Relaxed structures: MoCr4Pt

In MoCr4Pt, one Cr atom in 16 was replaced by Mn, Fe or W. All runs used one cell of 24 atoms, in which the atoms and the lattice relaxed.

MoCr4Pt (F-43m), relaxed in r2SCAN (our DFT code):
{"group": "F-43m", "cell": {"a": 6.716}, "sites": [["Cr", "16e", 0.1264, 0.1264, 0.6264], ["Mo", "4a", 0, 0, 0], ["Pt", "4c", 0.25, 0.25, 0.25]]}

MoCr4Pt (F-43m), relaxed in PBEsol (our DFT code):
{"group": "F-43m", "cell": {"a": 6.683}, "sites": [["Cr", "16e", 0.1262, 0.1262, 0.6262], ["Mo", "4a", 0, 0, 0], ["Pt", "4c", 0.25, 0.25, 0.25]]}

MoCr4Pt (F-43m), relaxed in BEEF-vdW (VASP):
{"group": "F-43m", "cell": {"a": 6.773}, "sites": [["Cr", "16e", 0.1263, 0.1263, 0.6263], ["Mo", "4a", 0, 0, 0], ["Pt", "4c", 0.25, 0.25, 0.25]]}

MoCr4Pt (F-43m), relaxed in optB88-vdW (VASP):
{"group": "F-43m", "cell": {"a": 6.743}, "sites": [["Cr", "16e", 0.1264, 0.1264, 0.6264], ["Mo", "4a", 0, 0, 0], ["Pt", "4c", 0.25, 0.25, 0.25]]}

MoCr4Pt (F-43m), relaxed in HSE06 (our DFT code):
{"group": "F-43m", "cell": {"a": 6.675}, "sites": [["Cr", "16e", 0.1271, 0.1271, 0.6271], ["Mo", "4a", 0, 0, 0], ["Pt", "4c", 0.25, 0.25, 0.25]]}

Mn substituting for Cr in MoCr4Pt (F-43m), 1 in 16, relaxed in r2SCAN (our DFT code):
{"group": "R3m", "cell": {"a": 9.483, "c": 11.631}, "sites": [["Cr", "9b", 0.0005, 0.5003, 0.3733], ["Cr", "9b", 0.0835, 0.1671, 0.5412], ["Cr", "9b", 0.1651, 0.0825, 0.2088], ["Cr", "18c", 0.0843, 0.4157, 0.5422], ["Mn", "3a", 0, 0, 0.3744], ["Mo", "3a", 0, 0, 0.0008], ["Mo", "9b", 0.002, 0.501, 0.0003], ["Pt", "3a", 0, 0, 0.7497], ["Pt", "9b", 0.1668, 0.3335, 0.0835]]}

Mn substituting for Cr in MoCr4Pt (F-43m), 1 in 16, relaxed in PBEsol (our DFT code):
{"group": "R3m", "cell": {"a": 9.435, "c": 11.576}, "sites": [["Cr", "9b", 0.0005, 0.5002, 0.3735], ["Cr", "9b", 0.0835, 0.1671, 0.5413], ["Cr", "9b", 0.1655, 0.0827, 0.2086], ["Cr", "18c", 0.0841, 0.4158, 0.5421], ["Mn", "3a", 0, 0, 0.3747], ["Mo", "3a", 0, 0, 0.0006], ["Mo", "9b", 0.0023, 0.5011, 0.0004], ["Pt", "3a", 0, 0, 0.7497], ["Pt", "9b", 0.1667, 0.3334, 0.0835]]}

Mn substituting for Cr in MoCr4Pt (F-43m), 1 in 16, relaxed in BEEF-vdW (VASP):
{"group": "R3m", "cell": {"a": 9.564, "c": 11.73}, "sites": [["Cr", "9b", 0.0006, 0.5003, 0.3735], ["Cr", "9b", 0.0836, 0.1672, 0.5413], ["Cr", "9b", 0.1654, 0.0827, 0.2087], ["Cr", "18c", 0.0842, 0.4158, 0.5422], ["Mn", "3a", 0, 0, 0.3742], ["Mo", "3a", 0, 0, 0.0006], ["Mo", "9b", 0.0021, 0.5011, 0.0004], ["Pt", "3a", 0, 0, 0.7497], ["Pt", "9b", 0.1667, 0.3333, 0.0836]]}

Mn substituting for Cr in MoCr4Pt (F-43m), 1 in 16, relaxed in optB88-vdW (VASP):
{"group": "R3m", "cell": {"a": 9.52, "c": 11.684}, "sites": [["Cr", "9b", 0.0006, 0.5003, 0.3733], ["Cr", "9b", 0.0837, 0.1674, 0.5415], ["Cr", "9b", 0.1652, 0.0826, 0.2085], ["Cr", "18c", 0.0843, 0.4157, 0.5422], ["Mn", "3a", 0, 0, 0.3745], ["Mo", "3a", 0, 0, 0.0006], ["Mo", "9b", 0.0023, 0.5012, 0.0004], ["Pt", "3a", 0, 0, 0.7497], ["Pt", "9b", 0.1667, 0.3334, 0.0836]]}

Fe substituting for Cr in MoCr4Pt (F-43m), 1 in 16, relaxed in r2SCAN (our DFT code):
{"group": "R3m", "cell": {"a": 9.464, "c": 11.659}, "sites": [["Cr", "9b", 0.0013, 0.5007, 0.3729], ["Cr", "9b", 0.0839, 0.1679, 0.5419], ["Cr", "9b", 0.1665, 0.0832, 0.208], ["Cr", "18c", 0.0838, 0.4158, 0.542], ["Fe", "3a", 0, 0, 0.3751], ["Mo", "3a", 0, 0, 0.001], ["Mo", "9b", 0.0049, 0.5025, 0.0007], ["Pt", "3a", 0, 0, 0.7497], ["Pt", "9b", 0.1669, 0.3338, 0.0838]]}

Fe substituting for Cr in MoCr4Pt (F-43m), 1 in 16, relaxed in PBEsol (our DFT code):
{"group": "R3m", "cell": {"a": 9.418, "c": 11.604}, "sites": [["Cr", "9b", 0.001, 0.5005, 0.3733], ["Cr", "9b", 0.0837, 0.1675, 0.5419], ["Cr", "9b", 0.1666, 0.0833, 0.2079], ["Cr", "18c", 0.0837, 0.4159, 0.5419], ["Fe", "3a", 0, 0, 0.3755], ["Mo", "3a", 0, 0, 0.0009], ["Mo", "9b", 0.0049, 0.5024, 0.0007], ["Pt", "3a", 0, 0, 0.7495], ["Pt", "9b", 0.1668, 0.3337, 0.0838]]}

Fe substituting for Cr in MoCr4Pt (F-43m), 1 in 16, relaxed in BEEF-vdW (VASP):
{"group": "R3m", "cell": {"a": 9.546, "c": 11.759}, "sites": [["Cr", "9b", 0.0012, 0.5006, 0.3732], ["Cr", "9b", 0.0838, 0.1677, 0.5419], ["Cr", "9b", 0.1664, 0.0832, 0.208], ["Cr", "18c", 0.0837, 0.4159, 0.542], ["Fe", "3a", 0, 0, 0.3752], ["Mo", "3a", 0, 0, 0.0009], ["Mo", "9b", 0.0045, 0.5023, 0.0006], ["Pt", "3a", 0, 0, 0.7496], ["Pt", "9b", 0.1667, 0.3335, 0.0838]]}

Fe substituting for Cr in MoCr4Pt (F-43m), 1 in 16, relaxed in optB88-vdW (VASP):
{"group": "R3m", "cell": {"a": 9.5, "c": 11.718}, "sites": [["Cr", "9b", 0.0013, 0.5006, 0.3728], ["Cr", "9b", 0.0841, 0.1681, 0.5423], ["Cr", "9b", 0.1663, 0.0832, 0.2077], ["Cr", "18c", 0.0838, 0.4158, 0.542], ["Fe", "3a", 0, 0, 0.3754], ["Mo", "3a", 0, 0, 0.0009], ["Mo", "9b", 0.0051, 0.5025, 0.0007], ["Pt", "3a", 0, 0, 0.7496], ["Pt", "9b", 0.1668, 0.3336, 0.0838]]}

W substituting for Cr in MoCr4Pt (F-43m), 1 in 16, relaxed in r2SCAN (our DFT code):
{"group": "R3m", "cell": {"a": 9.54, "c": 11.753}, "sites": [["Cr", "9b", 0.0879, 0.1757, 0.5484], ["Cr", "9b", 0.1671, 0.3343, 0.7071], ["Cr", "9b", 0.1692, 0.0846, 0.2038], ["Cr", "18c", 0.084, 0.4162, 0.5415], ["Mo", "3a", 0, 0, 0.9982], ["Mo", "9b", 0.1676, 0.3352, 0.3327], ["Pt", "3a", 0, 0, 0.7515], ["Pt", "9b", 0.0028, 0.5014, 0.7499], ["W", "3a", 0, 0, 0.375]]}

W substituting for Cr in MoCr4Pt (F-43m), 1 in 16, relaxed in PBEsol (our DFT code):
{"group": "R3m", "cell": {"a": 9.495, "c": 11.689}, "sites": [["Cr", "9b", 0.0872, 0.1744, 0.548], ["Cr", "9b", 0.167, 0.334, 0.7074], ["Cr", "9b", 0.169, 0.0845, 0.2039], ["Cr", "18c", 0.0841, 0.4165, 0.5416], ["Mo", "3a", 0, 0, 0.9983], ["Mo", "9b", 0.1678, 0.3356, 0.3328], ["Pt", "3a", 0, 0, 0.7513], ["Pt", "9b", 0.0028, 0.5014, 0.7499], ["W", "3a", 0, 0, 0.3748]]}

W substituting for Cr in MoCr4Pt (F-43m), 1 in 16, relaxed in BEEF-vdW (VASP):
{"group": "R3m", "cell": {"a": 9.621, "c": 11.855}, "sites": [["Cr", "9b", 0.0871, 0.1742, 0.5482], ["Cr", "9b", 0.1672, 0.3343, 0.7072], ["Cr", "9b", 0.1687, 0.0844, 0.2038], ["Cr", "18c", 0.0841, 0.4163, 0.5416], ["Mo", "3a", 0, 0, 0.9981], ["Mo", "9b", 0.1676, 0.3353, 0.3329], ["Pt", "3a", 0, 0, 0.7515], ["Pt", "9b", 0.0026, 0.5013, 0.7499], ["W", "3a", 0, 0, 0.3748]]}

W substituting for Cr in MoCr4Pt (F-43m), 1 in 16, relaxed in optB88-vdW (VASP):
{"group": "R3m", "cell": {"a": 9.58, "c": 11.794}, "sites": [["Cr", "9b", 0.0878, 0.1756, 0.5484], ["Cr", "9b", 0.1671, 0.3341, 0.7072], ["Cr", "9b", 0.1692, 0.0846, 0.2038], ["Cr", "18c", 0.0841, 0.4163, 0.5416], ["Mo", "3a", 0, 0, 0.9982], ["Mo", "9b", 0.1677, 0.3354, 0.3328], ["Pt", "3a", 0, 0, 0.7514], ["Pt", "9b", 0.003, 0.5015, 0.7499], ["W", "3a", 0, 0, 0.3747]]}
